Relaxed structures: Ba3SrNb2O9

In Ba3SrNb2O9, one Ba atom in 6 (12-fold site) was replaced by K, Ca or La. All runs used one cell of 30 atoms, in which the atoms and the lattice relaxed.

Ba3SrNb2O9 (P-3m1), relaxed in PBEsol (VASP):
{"group": "P-3m1", "cell": {"a": 5.928, "c": 7.648}, "sites": [["Ba", "1a", 0, 0, 0], ["Ba", "2d", "1/3", "2/3", 0.7056], ["Nb", "2d", "1/3", "2/3", 0.1673], ["O", "3e", 0, 0.5, 0], ["O", "6i", 0.1762, 0.3524, 0.2967], ["Sr", "1b", 0, 0, 0.5]]}

K substituting for Ba (12-fold site) in Ba3SrNb2O9 (P-3m1), 1 in 6, spin-polarized, relaxed in PBEsol (VASP):
{"group": "P-3m1", "cell": {"a": 5.954, "c": 15.066}, "sites": [["Ba", "1b", 0, 0, 0.5], ["Ba", "2d", "1/3", "2/3", 0.3451], ["Ba", "2d", "1/3", "2/3", 0.8507], ["K", "1a", 0, 0, 0], ["Nb", "2d", "1/3", "2/3", 0.0827], ["Nb", "2d", "1/3", "2/3", 0.5834], ["O", "3e", 0, 0.5, 0], ["O", "3f", 0, 0.5, 0.5], ["O", "6i", 0.1771, 0.3542, 0.6496], ["O", "6i", 0.1807, 0.3615, 0.1525], ["Sr", "2c", 0, 0, 0.2481]]}

Ca substituting for Ba (12-fold site) in Ba3SrNb2O9 (P-3m1), 1 in 6, relaxed in PBEsol (VASP):
{"group": "P-3m1", "cell": {"a": 5.877, "c": 15.385}, "sites": [["Ba", "1b", 0, 0, 0.5], ["Ba", "2d", "1/3", "2/3", 0.3548], ["Ba", "2d", "1/3", "2/3", 0.8556], ["Ca", "1a", 0, 0, 0], ["Nb", "2d", "1/3", "2/3", 0.0817], ["Nb", "2d", "1/3", "2/3", 0.5841], ["O", "3e", 0, 0.5, 0], ["O", "3f", 0, 0.5, 0.5], ["O", "6i", 0.1726, 0.3452, 0.1438], ["O", "6i", 0.175, 0.35, 0.6482], ["Sr", "2c", 0, 0, 0.248]]}

La substituting for Ba (12-fold site) in Ba3SrNb2O9 (P-3m1), 1 in 6, spin-polarized, relaxed in PBEsol (VASP):
{"group": "P-3m1", "cell": {"a": 5.878, "c": 15.366}, "sites": [["Ba", "1b", 0, 0, 0.5], ["Ba", "2d", "1/3", "2/3", 0.3562], ["Ba", "2d", "1/3", "2/3", 0.8509], ["La", "1a", 0, 0, 0], ["Nb", "2d", "1/3", "2/3", 0.0791], ["Nb", "2d", "1/3", "2/3", 0.584], ["O", "3e", 0, 0.5, 0], ["O", "3f", 0, 0.5, 0.5], ["O", "6i", 0.1682, 0.3365, 0.1399], ["O", "6i", 0.1753, 0.3506, 0.6493], ["Sr", "2c", 0, 0, 0.2482]]}
